Relaxed structures: BiSb3Te6

A uniaxial stress strained BiSb3Te6 along [1-100]. Positive strain is tensile. The atoms and the rest of the lattice relaxed, so that the only stress is the imposed one.

BiSb3Te6 (R3m), -1% uniaxial strain along [1-100], relaxed in PBE+D3(BJ) (VASP):
{"group": "Cm", "cell": {"a": 7.373, "b": 4.311, "c": 20.226, "beta": 97.33}, "sites": [["Bi", "2a", 0.1995, 0.5, 0.0988], ["Sb", "2a", 0.1994, 0, 0.5984], ["Sb", "2a", 0.2994, 0, 0.8982], ["Sb", "2a", 0.3014, 0.5, 0.4039], ["Te", "2a", 0.0004, 0.5, 0.5013], ["Te", "2a", 0.1043, 0.5, 0.8132], ["Te", "2a", 0.1062, 0, 0.3187], ["Te", "2a", 0.3947, 0.5, 0.6837], ["Te", "2a", 0.3961, 0, 0.1883], ["Te", "2a", 0.4985, 0.5, 0.9955]]}

BiSb3Te6 (R3m), -0.5% uniaxial strain along [1-100], relaxed in PBE+D3(BJ) (VASP):
{"group": "Cm", "cell": {"a": 7.411, "b": 4.305, "c": 20.182, "beta": 97.2}, "sites": [["Bi", "2a", 0.1996, 0.5, 0.0988], ["Sb", "2a", 0.1994, 0, 0.5985], ["Sb", "2a", 0.2994, 0, 0.8982], ["Sb", "2a", 0.3014, 0.5, 0.4039], ["Te", "2a", 0.0004, 0.5, 0.5013], ["Te", "2a", 0.1043, 0.5, 0.8131], ["Te", "2a", 0.1062, 0, 0.3187], ["Te", "2a", 0.3947, 0.5, 0.6838], ["Te", "2a", 0.3961, 0, 0.1883], ["Te", "2a", 0.4985, 0.5, 0.9955]]}

BiSb3Te6 (R3m), +0.5% uniaxial strain along [1-100], relaxed in PBE+D3(BJ) (VASP):
{"group": "Cm", "cell": {"a": 7.485, "b": 4.295, "c": 20.087, "beta": 96.97}, "sites": [["Bi", "2a", 0.3003, 0, 0.9011], ["Sb", "2a", 0.1988, 0, 0.5961], ["Sb", "2a", 0.2007, 0.5, 0.1019], ["Sb", "2a", 0.3004, 0.5, 0.4014], ["Te", "2a", 0.0015, 0, 0.0045], ["Te", "2a", 0.1038, 0.5, 0.8116], ["Te", "2a", 0.1054, 0, 0.3161], ["Te", "2a", 0.3938, 0.5, 0.6814], ["Te", "2a", 0.3957, 0, 0.187], ["Te", "2a", 0.4996, 0, 0.4987]]}

BiSb3Te6 (R3m), +1% uniaxial strain along [1-100], relaxed in PBE+D3(BJ) (VASP):
{"group": "Cm", "cell": {"a": 7.522, "b": 4.289, "c": 20.038, "beta": 96.82}, "sites": [["Bi", "2a", 0.3003, 0, 0.9011], ["Sb", "2a", 0.1988, 0, 0.5962], ["Sb", "2a", 0.2007, 0.5, 0.102], ["Sb", "2a", 0.3005, 0.5, 0.4014], ["Te", "2a", 0.0015, 0, 0.0046], ["Te", "2a", 0.104, 0.5, 0.8116], ["Te", "2a", 0.1056, 0, 0.3161], ["Te", "2a", 0.3936, 0.5, 0.6814], ["Te", "2a", 0.3955, 0, 0.187], ["Te", "2a", 0.4996, 0, 0.4987]]}

BiSb3Te6 (R3m), +1% uniaxial strain along [1-100], other dimensions held, relaxed in PBE+D3(BJ) (VASP):
{"group": "Cm", "cell": {"a": 7.522, "b": 4.3, "c": 20.138, "beta": 97.15}, "sites": [["Bi", "2a", 0.2997, 0, 0.9013], ["Sb", "2a", 0.1996, 0, 0.596], ["Sb", "2a", 0.2013, 0.5, 0.1017], ["Sb", "2a", 0.2998, 0.5, 0.4016], ["Te", "2a", 0.0014, 0, 0.0045], ["Te", "2a", 0.1025, 0.5, 0.8122], ["Te", "2a", 0.1042, 0, 0.3166], ["Te", "2a", 0.3951, 0.5, 0.6809], ["Te", "2a", 0.3968, 0, 0.1865], ["Te", "2a", 0.4996, 0, 0.4987]]}
